Relaxed structures from a DFT study of Ir on Ga's site in GaAs (F-43m)

They can include metastable forms and reference structures, such as a clean host or a free molecule. Learned potentials proposed many of the starting structures, and made any amorphous part.

A periodic cell (As64Ga63Ir), relaxed in r2SCAN:
128
Lattice="-11.336 0 11.336 0 11.336 11.336 -11.336 11.336 0" pbc="T T T"
Ir -0.027 0.024 0.018
Ga -5.672 5.672 0.002
Ga -8.517 8.523 0.011
Ga -5.664 2.832 2.831
Ga -8.498 5.668 2.835
Ga -2.83 5.657 2.831
Ga -11.333 8.505 2.837
Ga -5.664 8.496 2.835
Ga -14.161 11.334 2.826
Ga -8.497 11.337 2.841
Ga -11.331 14.154 2.825
As -12.75 12.748 4.249
As -4.248 4.245 4.251
As -7.082 7.084 4.253
As -9.914 9.919 4.253
Ga -5.67 0.001 5.671
Ga -8.498 2.834 5.664
Ga -11.33 5.67 5.667
Ga -5.665 5.663 5.668
Ga -0.003 5.671 5.671
Ga -14.17 8.504 5.673
Ga -8.5 8.497 5.671
Ga -2.834 8.498 5.664
Ga -11.332 11.334 5.669
Ga -5.67 11.334 5.667
Ga -14.166 14.167 5.667
Ga -8.501 14.172 5.672
As -7.082 4.247 7.084
As -9.917 7.08 7.089
As -4.25 7.085 7.084
As -12.75 9.919 7.088
As -7.083 9.917 7.084
As -15.585 12.751 7.084
As -9.917 12.752 7.087
As -12.751 15.586 7.087
Ga -8.515 0.011 8.515
Ga -8.5 5.66 8.503
Ga -2.833 5.669 8.501
Ga -17.007 8.507 8.506
Ga -11.334 8.5 8.503
Ga -5.668 8.499 8.502
Ga -0.012 8.525 8.518
Ga -14.169 11.336 8.504
Ga -8.5 11.335 8.502
Ga -16.999 14.17 8.501
Ga -11.334 14.17 8.505
Ga -8.508 17.012 8.507
As -9.921 4.243 9.92
As -12.753 7.083 9.918
As -7.086 7.081 9.918
As -15.586 9.921 9.922
As -9.918 9.918 9.919
As -4.25 9.922 9.915
As -18.418 12.755 9.92
As -12.752 12.753 9.921
As -7.084 12.753 9.918
As -15.584 15.588 9.92
As -9.921 15.59 9.923
As -12.756 18.426 9.921
Ga -11.334 5.665 11.335
Ga -5.667 5.669 11.332
Ga -14.169 8.501 11.336
Ga -8.501 8.5 11.336
Ga -2.833 8.509 11.334
Ga -17.004 11.338 11.339
Ga -11.335 11.335 11.337
Ga -5.666 11.335 11.334
Ga -19.837 14.166 11.336
Ga -14.168 14.171 11.338
Ga -8.502 14.17 11.336
Ga -2.829 14.158 11.328
Ga -11.336 17.011 11.339
As -12.747 4.239 12.746
As -21.275 12.701 12.711
As -12.709 21.28 12.715
As -15.582 7.08 12.752
As -9.918 7.084 12.752
As -18.418 9.922 12.761
As -12.753 9.919 12.754
As -7.086 9.92 12.751
As -4.247 12.749 12.75
As -15.587 12.755 12.755
As -9.919 12.753 12.753
As -18.418 15.59 12.76
As -12.752 15.589 12.753
As -7.085 15.586 12.753
As -15.589 18.422 12.758
As -9.919 18.425 12.758
Ga -8.5 5.672 14.173
Ga -11.335 8.502 14.169
Ga -5.672 8.503 14.171
Ga -14.17 11.337 14.17
Ga -8.501 11.336 14.169
Ga -17.001 14.173 14.173
Ga -11.336 14.171 14.17
Ga -14.169 17.007 14.169
As -12.752 7.081 15.582
As -15.588 9.919 15.587
As -9.921 9.922 15.585
As -18.416 12.761 15.592
As -12.755 12.756 15.586
As -7.081 12.751 15.586
As -21.249 15.587 15.587
As -15.588 15.595 15.585
As -9.918 15.588 15.585
As -18.423 18.425 15.591
As -12.758 18.421 15.591
As -15.587 21.249 15.588
Ga -8.506 8.507 17.006
Ga -11.339 11.339 17.003
Ga -14.175 14.175 16.998
Ga -17.007 17.008 17.005
As -12.76 9.925 18.418
As -15.594 12.762 18.412
As -9.919 12.756 18.417
As -18.426 15.597 18.423
As -12.762 15.593 18.413
As -21.257 18.436 18.431
As -15.593 18.426 18.422
As -18.431 21.255 18.43
Ga -14.177 11.342 19.83
Ga -17.009 14.174 19.834
Ga -11.337 14.172 19.829
Ga -14.174 17.009 19.834
As -15.589 15.59 21.246
As -12.713 12.712 21.268
As -18.432 18.435 21.256
As -21.314 21.324 21.316

A periodic cell (As64Ga63Ir, charge +2), relaxed in r2SCAN:
128
Lattice="-11.336 0 11.336 0 11.336 11.336 -11.336 11.336 0" pbc="T T T"
Ga -2.848 2.849 0.045
Ga -5.67 5.671 0.018
Ga -8.489 8.494 0.044
Ga -5.679 2.848 2.846
Ga -0.044 2.849 2.848
Ga -8.493 5.664 2.844
Ga -2.844 5.681 2.844
Ga -11.296 8.494 2.847
Ga -5.66 8.496 2.844
Ga -8.49 11.297 2.846
Ga -2.851 0.046 2.85
As -4.253 4.256 4.252
As -7.085 7.089 4.252
As -9.921 9.923 4.266
As -12.754 12.756 4.268
Ga -5.669 0.018 5.668
Ga -8.491 2.848 5.659
Ga -2.846 2.848 5.678
Ga -11.321 5.671 5.667
Ga -5.669 5.672 5.668
Ga -0.018 5.671 5.669
Ga -14.166 8.508 5.676
Ga -8.494 8.496 5.676
Ga -2.844 8.496 5.659
Ga -11.337 11.339 5.686
Ga -5.669 11.323 5.668
Ga -8.508 14.168 5.674
As -7.085 4.256 7.084
As -9.922 7.09 7.088
As -4.253 7.089 7.084
As -12.754 9.92 7.09
As -7.089 9.925 7.088
As -15.584 12.753 7.088
As -9.919 12.756 7.091
As -12.752 15.586 7.089
Ga -8.485 0.048 8.485
Ga -11.294 2.85 8.489
Ga -5.658 2.848 8.49
Ga -14.165 5.676 8.508
Ga -8.493 5.68 8.492
Ga -2.845 5.664 8.492
Ga -16.996 8.507 8.507
Ga -11.334 8.509 8.507
Ga -5.678 8.496 8.493
Ga -0.043 8.493 8.489
Ga -14.166 11.34 8.506
Ga -8.508 11.337 8.507
Ga -2.847 11.297 8.49
Ga -11.338 14.169 8.507
Ga -5.675 14.167 8.508
Ga -8.505 16.998 8.505
As -9.92 4.268 9.92
As -12.753 7.093 9.918
As -7.088 7.09 9.921
As -15.581 9.92 9.918
As -9.922 9.923 9.921
As -4.268 9.924 9.92
As -18.403 12.756 9.919
As -12.752 12.755 9.919
As -7.092 12.756 9.919
As -15.584 15.587 9.921
As -9.919 15.585 9.918
As -12.753 18.408 9.919
Ir -11.336 0.004 11.335
Ga -8.488 2.85 11.293
Ga -11.336 5.688 11.336
Ga -5.668 5.671 11.32
Ga -14.165 8.509 11.338
Ga -8.507 8.509 11.334
Ga -2.848 8.493 11.294
Ga -16.985 11.339 11.336
Ga -11.337 11.34 11.336
Ga -5.687 11.339 11.336
Ga -14.166 14.169 11.335
Ga -8.507 14.169 11.338
Ga -11.337 16.989 11.336
As -21.298 12.713 12.709
As -12.712 21.302 12.71
As -12.752 4.269 12.752
As -15.584 7.091 12.751
As -9.919 7.093 12.753
As -18.404 9.924 12.752
As -12.751 9.923 12.751
As -7.091 9.92 12.754
As -15.581 12.757 12.753
As -9.921 12.755 12.752
As -4.269 12.755 12.754
As -18.425 15.586 12.76
As -12.754 15.585 12.754
As -7.089 15.586 12.752
As -15.582 18.429 12.761
As -9.92 18.408 12.753
Ga -8.508 5.676 14.164
Ga -11.338 8.509 14.165
Ga -5.676 8.508 14.165
Ga -14.165 11.338 14.165
Ga -8.507 11.34 14.165
Ga -16.998 14.168 14.165
Ga -11.335 14.169 14.165
Ga -14.167 17 14.167
As -12.751 7.091 15.584
As -15.584 9.925 15.583
As -9.918 9.92 15.581
As -18.426 12.763 15.582
As -12.753 12.757 15.581
As -7.089 12.753 15.584
As -21.249 15.585 15.583
As -15.589 15.589 15.588
As -9.922 15.587 15.584
As -18.42 18.42 15.587
As -12.761 18.429 15.582
As -15.584 21.248 15.583
Ga -8.507 8.508 16.996
Ga -11.336 11.339 16.985
Ga -14.165 14.168 16.998
Ga -17.004 17.005 17.004
As -12.752 9.924 18.404
As -15.583 12.763 18.426
As -9.919 12.756 18.404
As -18.419 15.588 18.419
As -12.76 15.586 18.425
As -21.247 18.428 18.425
As -15.587 18.42 18.42
As -18.424 21.247 18.424
As -15.583 15.585 21.249
As -18.426 18.428 21.247
As -12.71 12.713 21.298
As -21.298 21.304 21.297

A periodic cell (As64Ga63Ir, charge -2, atomic moments summing to 1.4 μB), relaxed in r2SCAN:
128
Lattice="-11.336 0 11.336 0 11.336 11.336 -11.336 11.336 0" pbc="T T T"
As -4.249 4.242 4.249
As -9.911 9.915 4.247
As -12.748 12.745 4.239
As -7.085 7.084 4.251
Ga -5.668 5.664 5.667
Ga -8.514 8.498 5.67
Ga -11.331 11.332 5.657
Ga -5.669 11.335 5.667
Ga -14.155 14.16 5.661
As -7.086 4.242 7.086
As -9.917 7.069 7.094
As -4.25 7.084 7.085
As -12.753 9.915 7.083
As -7.085 9.909 7.087
As -15.587 12.757 7.085
As -9.918 12.755 7.084
As -12.755 15.593 7.088
Ga -8.522 5.631 8.522
Ga -11.34 8.491 8.502
Ga -5.667 8.499 8.515
Ga -14.172 11.332 8.5
Ga -8.499 11.336 8.499
Ga -17.012 14.16 8.517
Ga -11.331 14.178 8.502
Ga -14.154 17.026 8.518
As -9.93 4.198 9.93
As -12.752 7.067 9.919
As -7.093 7.07 9.917
As -15.589 9.915 9.919
As -9.918 9.914 9.918
As -4.243 9.917 9.914
As -18.433 12.745 9.923
As -12.753 12.756 9.918
As -7.084 12.755 9.917
As -15.583 15.593 9.916
As -9.92 15.601 9.92
As -12.748 18.459 9.924
Ir -11.352 0.193 11.322
Ga -11.336 5.631 11.336
Ga -14.17 8.491 11.332
Ga -8.502 8.492 11.339
Ga -17.016 11.332 11.341
Ga -11.336 11.335 11.336
Ga -5.657 11.333 11.332
Ga -14.17 14.178 11.34
Ga -8.501 14.178 11.331
Ga -16.994 17.012 11.348
Ga -11.335 17.037 11.337
Ga -19.855 14.123 11.388
Ga -14.123 19.901 11.38
As -12.741 4.199 12.742
As -4.238 12.744 12.748
As -18.413 15.591 12.748
As -15.575 18.437 12.744
As -9.923 18.458 12.75
As -12.647 21.36 12.659
As -15.578 7.07 12.754
As -9.92 7.067 12.752
As -18.427 9.916 12.76
As -12.754 9.914 12.753
As -7.083 9.914 12.752
As -21.211 12.67 12.792
As -15.588 12.754 12.753
As -9.919 12.756 12.753
As -12.752 15.601 12.751
As -7.088 15.593 12.755
Ga -14.15 5.632 14.15
Ga -11.378 19.895 14.132
Ga -14.126 22.632 14.127
Ga -17.003 8.499 14.157
Ga -11.332 8.492 14.169
Ga -14.173 11.336 14.173
Ga -8.5 11.332 14.171
Ga -19.797 11.356 14.212
Ga -22.618 14.121 14.151
Ga -17.003 14.181 14.174
Ga -11.341 14.178 14.17
Ga -5.66 14.16 14.154
Ga -19.831 16.992 14.178
Ga -14.173 17.023 14.172
Ga -8.517 17.025 14.154
Ga -16.993 19.837 14.174
As -12.754 7.07 15.578
As -15.585 9.909 15.586
As -9.919 9.915 15.588
As -18.389 12.768 15.618
As -12.755 12.755 15.587
As -7.085 12.757 15.586
As -21.26 15.59 15.593
As -15.584 15.599 15.582
As -9.916 15.593 15.583
As -18.422 18.427 15.586
As -12.747 18.435 15.579
As -15.58 21.267 15.58
Ga -14.157 8.5 17.004
Ga -11.34 11.333 17.014
Ga -19.833 14.182 17.005
Ga -14.176 14.182 17.002
Ga -8.517 14.16 17.01
Ga -22.659 17.012 17.013
Ga -17.005 17.009 17.004
Ga -11.347 17.013 16.993
Ga -19.833 19.837 17.015
Ga -14.176 19.836 16.994
Ga -17.004 22.666 17.003
As -12.757 9.917 18.427
As -9.922 12.745 18.432
As -15.619 12.767 18.388
As -18.426 15.6 18.425
As -12.749 15.596 18.408
As -21.264 18.439 18.433
As -15.588 18.428 18.422
As -18.428 21.268 18.427
Ga -14.213 11.355 19.794
Ga -11.386 14.132 19.845
Ga -17.005 14.182 19.832
Ga -19.836 17.024 19.836
Ga -14.179 16.994 19.829
Ga -17.015 19.837 19.833
Ga -22.628 19.903 19.886
Ga -19.881 22.634 19.882
As -12.809 12.701 21.193
As -15.597 15.594 21.258
As -18.43 18.436 21.263
As -21.35 21.365 21.362
Ga -14.159 14.131 22.621
Ga -19.879 19.897 22.631
Ga -17.014 17.013 22.66

A periodic cell (As64Ga63Ir, charge -1, atomic moments summing to 0.7 μB), relaxed in r2SCAN:
128
Lattice="-11.336 0 11.336 0 11.336 11.336 -11.336 11.336 0" pbc="T T T"
Ga -2.825 5.649 2.824
Ga -11.344 8.542 2.807
Ga -5.671 8.499 2.83
As -9.911 9.922 4.249
As -12.749 12.752 4.247
As -4.25 4.243 4.251
As -7.086 7.08 4.253
Ga -5.669 5.66 5.669
Ga -14.169 8.507 5.661
Ga -8.507 8.498 5.669
Ga -2.83 8.498 5.668
Ga -11.332 11.336 5.663
Ga -5.669 11.335 5.668
Ga -14.163 14.163 5.668
As -7.088 4.242 7.088
As -9.919 7.076 7.088
As -4.251 7.08 7.086
As -12.75 9.919 7.086
As -7.084 9.913 7.084
As -15.589 12.754 7.088
As -9.916 12.756 7.084
As -12.753 15.59 7.087
Ga -8.514 5.647 8.513
Ga -11.337 8.496 8.502
Ga -5.667 8.498 8.507
Ga -14.171 11.334 8.504
Ga -8.498 11.337 8.499
Ga -17.012 14.161 8.515
Ga -11.332 14.173 8.502
Ga -14.162 17.011 8.511
As -9.928 4.223 9.927
As -12.753 7.077 9.919
As -7.088 7.074 9.917
As -15.589 9.919 9.923
As -9.917 9.918 9.918
As -4.247 9.921 9.91
As -18.436 12.744 9.923
As -12.752 12.755 9.92
As -7.082 12.756 9.916
As -15.588 15.59 9.921
As -9.919 15.593 9.92
As -12.747 18.442 9.919
Ir -11.344 0.077 11.346
Ga -11.339 5.651 11.338
Ga -14.172 8.496 11.335
Ga -8.501 8.496 11.336
Ga -2.803 8.544 11.345
Ga -17.015 11.334 11.342
Ga -11.336 11.334 11.337
Ga -5.659 11.336 11.331
Ga -14.172 14.172 11.34
Ga -8.5 14.174 11.333
Ga -17 17.008 11.344
Ga -11.336 17.021 11.336
Ga -19.861 14.135 11.362
As -12.749 4.224 12.748
As -7.084 9.92 12.748
As -4.245 12.753 12.749
As -15.575 18.437 12.745
As -9.919 18.443 12.747
As -12.692 21.341 12.695
As -15.586 7.077 12.754
As -9.919 7.078 12.751
As -18.429 9.918 12.758
As -12.755 9.917 12.754
As -21.268 12.693 12.768
As -15.59 12.754 12.755
As -9.919 12.755 12.751
As -18.422 15.584 12.751
As -12.752 15.593 12.751
As -7.086 15.591 12.753
Ga -11.335 8.496 14.17
Ga -5.66 8.507 14.167
Ga -14.174 11.337 14.173
Ga -8.501 11.335 14.169
Ga -19.817 11.352 14.19
Ga -22.643 14.152 14.166
Ga -17.002 14.18 14.173
Ga -11.34 14.173 14.17
Ga -5.666 14.164 14.162
Ga -19.832 17.003 14.173
Ga -14.167 17.02 14.165
Ga -8.511 17.012 14.162
Ga -14.152 22.662 14.153
As -12.755 7.076 15.584
As -15.589 9.914 15.588
As -9.921 9.919 15.585
As -18.402 12.765 15.603
As -12.756 12.755 15.588
As -7.087 12.755 15.588
As -21.253 15.596 15.594
As -15.582 15.6 15.579
As -9.921 15.59 15.587
As -18.417 18.428 15.583
As -12.747 18.436 15.576
As -15.585 21.261 15.584
Ga -11.342 11.334 17.01
Ga -5.668 11.334 17.004
Ga -19.833 14.18 17.006
Ga -14.175 14.181 17
Ga -8.513 14.162 17.01
Ga -22.665 17.01 17.01
Ga -17.002 17.011 17.001
Ga -11.344 17.009 17
Ga -19.835 19.84 17.005
As -12.758 9.918 18.424
As -9.923 12.744 18.431
As -15.603 12.765 18.401
As -18.422 15.599 18.422
As -12.753 15.586 18.419
As -21.256 18.431 18.423
As -15.585 18.428 18.417
As -18.422 21.258 18.421
Ga -14.188 11.351 19.815
Ga -17.005 14.18 19.832
Ga -19.838 17.016 19.837
Ga -14.175 17.003 19.831
Ga -17.007 19.84 19.835
Ga -11.362 14.137 19.855
Ga -22.647 19.871 19.856
Ga -19.86 22.643 19.858
As -12.763 12.691 21.264
As -15.592 15.594 21.253
As -18.426 18.432 21.256
As -21.321 21.321 21.315
Ga -14.162 14.149 22.641
Ga -19.861 19.873 22.644
Ga -17.01 17.01 22.663

A periodic cell (As64Ga63Ir, charge +1, atomic moments summing to 0.7 μB), relaxed in r2SCAN:
128
Lattice="-11.336 0 11.336 0 11.336 11.336 -11.336 11.336 0" pbc="T T T"
Ir -0.012 0.013 0.008
Ga -2.836 2.834 0.015
Ga -5.671 5.673 0.007
Ga -8.502 8.513 0.024
Ga -2.838 0.025 2.836
Ga -5.672 2.839 2.836
Ga -0.019 2.83 2.833
Ga -8.498 5.668 2.837
Ga -2.838 5.669 2.838
Ga -11.315 8.505 2.84
Ga -5.661 8.495 2.841
Ga -8.493 11.314 2.842
As -4.252 4.25 4.25
As -7.085 7.084 4.252
As -9.919 9.922 4.262
As -12.749 12.751 4.259
Ga -5.669 0.016 5.668
Ga -8.498 2.84 5.661
Ga -2.837 2.84 5.672
Ga -11.327 5.672 5.666
Ga -5.668 5.667 5.668
Ga -0.009 5.672 5.669
Ga -14.169 8.509 5.67
Ga -8.495 8.497 5.674
Ga -2.84 8.497 5.662
Ga -11.335 11.337 5.682
Ga -5.67 11.322 5.667
Ga -8.505 14.174 5.673
As -7.085 4.25 7.084
As -9.92 7.087 7.085
As -4.252 7.085 7.085
As -12.753 9.918 7.09
As -7.089 9.921 7.089
As -15.581 12.753 7.089
As -9.918 12.758 7.09
As -12.751 15.589 7.087
Ga -8.5 0.031 8.498
Ga -11.318 2.839 8.495
Ga -5.662 2.841 8.497
Ga -14.171 5.673 8.501
Ga -8.498 5.671 8.497
Ga -2.837 5.669 8.498
Ga -17.004 8.51 8.503
Ga -11.335 8.501 8.506
Ga -5.673 8.498 8.496
Ga -0.025 8.514 8.503
Ga -14.165 11.338 8.508
Ga -8.506 11.338 8.505
Ga -2.845 11.318 8.491
Ga -11.335 14.174 8.506
Ga -5.676 14.175 8.502
Ga -8.505 17.011 8.504
As -9.919 4.256 9.916
As -12.753 7.083 9.918
As -7.086 7.087 9.919
As -15.582 9.918 9.919
As -9.921 9.92 9.919
As -4.261 9.924 9.918
As -18.41 12.754 9.921
As -12.751 12.758 9.921
As -7.091 12.759 9.916
As -15.584 15.59 9.92
As -9.919 15.594 9.918
As -12.753 18.423 9.92
Ga -8.496 2.837 11.313
Ga -11.337 5.669 11.335
Ga -5.668 5.671 11.326
Ga -14.166 8.501 11.336
Ga -8.507 8.501 11.334
Ga -2.841 8.505 11.314
Ga -16.99 11.338 11.337
Ga -11.337 11.337 11.335
Ga -5.682 11.338 11.333
Ga -14.166 14.174 11.336
Ga -8.506 14.175 11.335
Ga -11.336 17.004 11.336
As -21.282 12.711 12.711
As -9.923 12.758 12.748
As -4.259 12.752 12.747
As -12.715 21.293 12.714
As -12.754 4.254 12.752
As -15.585 7.086 12.752
As -9.92 7.083 12.751
As -18.408 9.922 12.755
As -12.752 9.919 12.751
As -7.091 9.919 12.751
As -15.582 12.758 12.754
As -18.423 15.586 12.755
As -12.754 15.593 12.753
As -7.087 15.589 12.751
As -15.586 18.428 12.755
As -9.92 18.423 12.753
Ga -8.504 5.671 14.167
Ga -11.337 8.502 14.165
Ga -5.672 8.509 14.166
Ga -14.167 11.337 14.165
Ga -8.509 11.339 14.163
Ga -16.999 14.174 14.166
Ga -11.337 14.174 14.165
Ga -14.169 17.009 14.167
As -12.752 7.087 15.585
As -15.583 9.922 15.583
As -9.921 9.919 15.58
As -18.42 12.764 15.586
As -12.755 12.759 15.58
As -7.09 12.753 15.581
As -21.252 15.584 15.582
As -15.59 15.594 15.586
As -9.921 15.59 15.584
As -18.423 18.426 15.586
As -12.757 18.428 15.584
As -15.587 21.256 15.584
Ga -8.506 8.51 17.001
Ga -11.338 11.339 16.988
Ga -14.169 14.175 16.995
Ga -17.005 17.012 17.002
As -12.755 9.925 18.408
As -15.59 12.765 18.416
As -9.924 12.755 18.41
As -18.422 15.596 18.418
As -12.758 15.588 18.419
As -21.254 18.434 18.427
As -15.589 18.427 18.42
As -18.426 21.258 18.424
As -15.586 15.587 21.249
As -12.715 12.715 21.281
As -18.429 18.434 21.252
As -21.3 21.316 21.303

A periodic cell (As27Ga26Ir, charge +2), relaxed in HSE06:
54
Lattice="-8.502 0 8.502 0 8.502 8.502 -8.502 8.502 0" pbc="T T T"
Ga -5.654 5.648 0.044
Ga -2.845 2.834 0.058
Ga -2.87 0.062 2.85
Ga -0.072 2.836 2.828
Ga -8.467 5.65 2.848
Ga -2.856 5.668 2.837
Ga -5.673 8.475 2.829
As -4.259 4.246 4.243
As -7.094 7.09 4.252
As -9.924 9.909 4.266
Ga -5.653 0.061 5.633
Ga -5.667 5.667 5.645
Ga -0.059 5.652 5.636
Ga -8.453 2.832 5.662
Ga -2.845 2.843 5.656
Ga -11.329 5.657 5.675
Ga -8.509 8.493 5.676
Ga -2.846 8.476 5.658
Ga -5.688 11.317 5.67
As -7.095 4.27 7.075
As -9.926 7.079 7.078
As -4.275 7.092 7.074
As -12.737 9.907 7.079
As -7.098 9.913 7.08
As -9.922 12.737 7.081
Ga -5.672 2.838 8.424
Ga -2.868 5.651 8.437
Ga -8.512 5.678 8.493
Ga -11.327 8.493 8.496
Ga -5.696 8.493 8.492
Ga -8.511 11.319 8.494
Ir -8.504 16.919 8.5
As -15.67 9.854 9.831
As -9.928 4.27 9.912
As -12.75 7.091 9.912
As -7.096 7.078 9.909
As -9.924 9.913 9.908
As -4.285 9.91 9.908
As -12.77 12.73 9.919
As -7.101 12.738 9.907
As -9.916 15.609 9.892
Ga -5.692 5.662 11.314
Ga -8.513 8.493 11.31
Ga -11.334 11.317 11.319
Ga -5.677 11.346 11.331
As -9.93 7.092 12.734
As -12.762 9.932 12.746
As -7.1 9.911 12.723
As -15.59 12.73 12.738
As -12.76 15.556 12.747
As -9.933 12.728 12.754
As -12.752 12.727 15.573
As -15.609 15.608 15.596
As -9.847 9.843 15.666

A periodic cell (As27Ga26Ir), relaxed in HSE06:
54
Lattice="-8.502 0 8.502 0 8.502 8.502 -8.502 8.502 0" pbc="T T T"
Ga -2.815 0.052 2.815
Ga -2.807 5.6 2.811
Ga -8.493 5.731 2.813
Ga -8.463 11.283 2.841
Ga -5.569 8.453 2.934
As -4.249 4.231 4.252
As -7.062 7.065 4.289
As -9.905 9.918 4.276
Ga -2.922 8.459 5.578
Ga -5.689 0.052 5.685
Ga -5.69 5.6 5.696
Ga -11.34 5.677 5.666
Ga -8.491 8.49 5.685
Ga -11.326 11.345 5.68
As -7.107 4.17 7.104
As -9.907 7.068 7.097
As -4.283 7.069 7.066
As -12.731 9.917 7.1
As -7.088 9.931 7.091
As -9.915 12.777 7.086
Ir -8.505 0.217 8.501
Ga -8.502 5.625 8.502
Ga -14.196 5.732 8.515
Ga -2.804 5.733 8.487
Ga -11.32 8.489 8.513
Ga -5.683 8.491 8.494
Ga -14.173 11.278 8.539
Ga -2.839 11.289 8.456
Ga -8.499 11.36 8.504
As -9.806 15.719 9.819
As -9.897 4.17 9.9
As -12.716 7.066 9.943
As -7.095 7.068 9.908
As -9.913 9.931 9.915
As -4.27 9.921 9.903
As -12.741 12.776 9.911
As -7.085 12.781 9.922
As -15.505 9.733 10.014
Ga -5.666 5.675 11.337
Ga -8.51 8.491 11.32
Ga -5.677 11.345 11.324
Ga -11.327 11.356 11.326
As -9.937 7.069 12.72
As -7.099 9.922 12.731
As -9.919 12.784 12.735
As -12.75 9.967 12.756
As -15.59 12.778 12.768
As -12.753 15.609 12.753
Ga -8.513 5.733 14.195
Ga -8.55 11.294 14.155
Ga -14.177 11.356 14.181
As -10.003 9.77 15.489
As -12.769 12.783 15.592
As -15.69 15.721 15.697

A periodic cell (As27Ga26Ir, charge -1, net moment 1 μB), relaxed in HSE06:
54
Lattice="-8.502 0 8.502 0 8.502 8.502 -8.502 8.502 0" pbc="T T T"
Ga -11.261 8.506 2.768
Ga -5.624 8.493 2.876
As -4.244 4.231 4.248
As -9.895 9.917 4.244
As -7.07 7.063 4.256
Ga -5.732 0.003 5.73
Ga -5.674 5.634 5.683
Ga -8.487 8.489 5.664
Ga -11.331 11.315 5.67
As -7.088 4.202 7.092
As -9.91 7.073 7.087
As -4.244 7.065 7.077
As -12.758 9.914 7.102
As -7.074 9.922 7.08
As -9.919 12.75 7.075
Ir -8.509 0.188 8.489
Ga -8.497 5.636 8.5
Ga -11.336 8.487 8.508
Ga -5.657 8.49 8.491
Ga -8.495 11.343 8.5
Ga -11.283 14.206 8.511
Ga -14.183 11.302 8.557
As -9.755 15.656 9.787
As -9.904 4.199 9.908
As -12.748 7.065 9.925
As -7.081 7.073 9.911
As -9.918 9.922 9.919
As -4.233 9.916 9.898
As -12.739 12.774 9.909
As -7.072 12.752 9.925
As -15.542 9.81 9.975
Ga -11.315 5.635 11.315
Ga -8.505 8.489 11.332
Ga -16.942 11.31 11.327
Ga -11.338 11.349 11.339
Ga -5.663 11.315 11.328
Ga -14.15 14.178 11.344
Ga -8.507 14.196 11.305
As -9.919 7.064 12.745
As -9.916 12.777 12.74
As -12.745 9.931 12.751
As -7.098 9.916 12.755
As -15.58 12.775 12.759
As -12.747 15.639 12.751
Ga -11.367 8.493 14.124
Ga -14.155 11.349 14.162
Ga -8.552 11.319 14.166
Ga -16.987 14.2 14.202
Ga -11.345 14.177 14.156
As -9.969 9.846 15.51
As -12.757 12.777 15.587
As -15.728 15.655 15.728
Ga -11.321 11.312 16.94
Ga -14.205 14.203 16.988

A periodic cell (As27Ga26Ir, charge -2, net moment 2 μB), relaxed in HSE06:
54
Lattice="-8.502 0 8.502 0 8.502 8.502 -8.502 8.502 0" pbc="T T T"
Ga -5.635 8.502 2.867
As -7.081 7.063 4.249
As -9.918 9.914 4.249
As -4.25 4.243 4.252
Ga -2.864 8.5 5.637
Ga -5.69 5.639 5.691
Ga -8.495 8.492 5.663
Ga -11.321 11.338 5.684
As -7.092 4.183 7.095
As -9.915 7.067 7.089
As -4.247 7.062 7.086
As -12.757 9.915 7.087
As -7.084 9.927 7.087
As -9.917 12.792 7.087
Ir -8.511 0.221 8.495
Ga -8.502 5.62 8.502
Ga -11.343 8.492 8.508
Ga -5.661 8.492 8.498
Ga -8.5 11.368 8.504
Ga -14.182 11.281 8.569
Ga -11.28 14.234 8.561
As -9.807 15.718 9.822
As -9.908 4.183 9.912
As -12.755 7.062 9.923
As -7.087 7.067 9.916
As -9.918 9.927 9.919
As -4.244 9.915 9.919
As -12.744 12.767 9.903
As -7.083 12.795 9.92
As -15.541 9.823 9.972
Ga -11.312 5.639 11.314
Ga -8.507 8.492 11.341
Ga -16.938 11.282 11.329
Ga -5.683 11.337 11.319
Ga -11.345 11.353 11.347
Ga -14.16 14.153 11.345
Ga -8.56 14.231 11.288
Ga -11.298 16.967 11.301
As -9.907 12.768 12.744
As -9.918 7.063 12.757
As -12.75 9.924 12.755
As -7.084 9.915 12.757
As -15.6 12.767 12.763
As -12.753 15.6 12.753
Ga -8.566 11.288 14.172
Ga -14.159 11.353 14.161
Ga -16.945 14.233 14.224
Ga -11.347 14.152 14.16
Ga -14.207 16.968 14.207
As -9.975 9.848 15.524
As -12.762 12.768 15.603
As -15.69 15.718 15.695
Ga -11.328 11.287 16.937
Ga -14.221 14.233 16.946

A periodic cell (As27Ga26Ir, charge +1, net moment 1 μB), relaxed in HSE06:
54
Lattice="-8.502 0 8.502 0 8.502 8.502 -8.502 8.502 0" pbc="T T T"
Ga -5.66 5.691 0.031
Ga -2.84 0.067 2.838
Ga -5.673 2.852 2.827
Ga -2.824 5.646 2.831
Ga -8.473 5.69 2.844
Ga -8.519 11.318 2.837
Ga -5.623 8.476 2.878
As -4.251 4.248 4.248
As -7.07 7.084 4.274
As -9.914 9.922 4.278
Ga -2.871 8.485 5.628
Ga -5.664 0.067 5.659
Ga -2.831 2.857 5.671
Ga -5.67 5.644 5.676
Ga -11.328 5.673 5.674
Ga -8.495 8.497 5.682
Ga -5.673 11.341 5.675
As -7.097 4.232 7.09
As -9.912 7.082 7.09
As -4.272 7.093 7.075
As -12.726 9.919 7.09
As -7.087 9.929 7.087
As -9.911 12.765 7.088
Ir -8.502 0.041 8.507
Ga -5.662 2.823 8.473
Ga -8.502 5.66 8.5
Ga -2.84 5.691 8.464
Ga -11.318 8.497 8.508
Ga -5.684 8.502 8.498
Ga -8.498 11.345 8.503
Ga -2.835 11.325 8.509
As -9.908 4.23 9.91
As -12.728 7.086 9.931
As -7.09 7.08 9.911
As -15.573 9.815 9.924
As -9.914 9.93 9.914
As -4.269 9.926 9.907
As -12.752 12.755 9.922
As -7.087 12.769 9.917
As -9.866 15.645 9.875
Ga -5.673 5.676 11.328
Ga -8.503 8.502 11.317
Ga -11.326 11.34 11.329
As -9.925 7.093 12.731
As -7.095 9.928 12.732
As -9.922 12.761 12.748
As -12.752 9.949 12.752
As -15.581 12.756 12.752
As -12.751 15.588 12.754
Ga -8.531 5.693 14.161
Ga -8.497 11.327 14.162
As -9.921 9.827 15.576
As -12.754 12.761 15.583
As -15.63 15.651 15.64
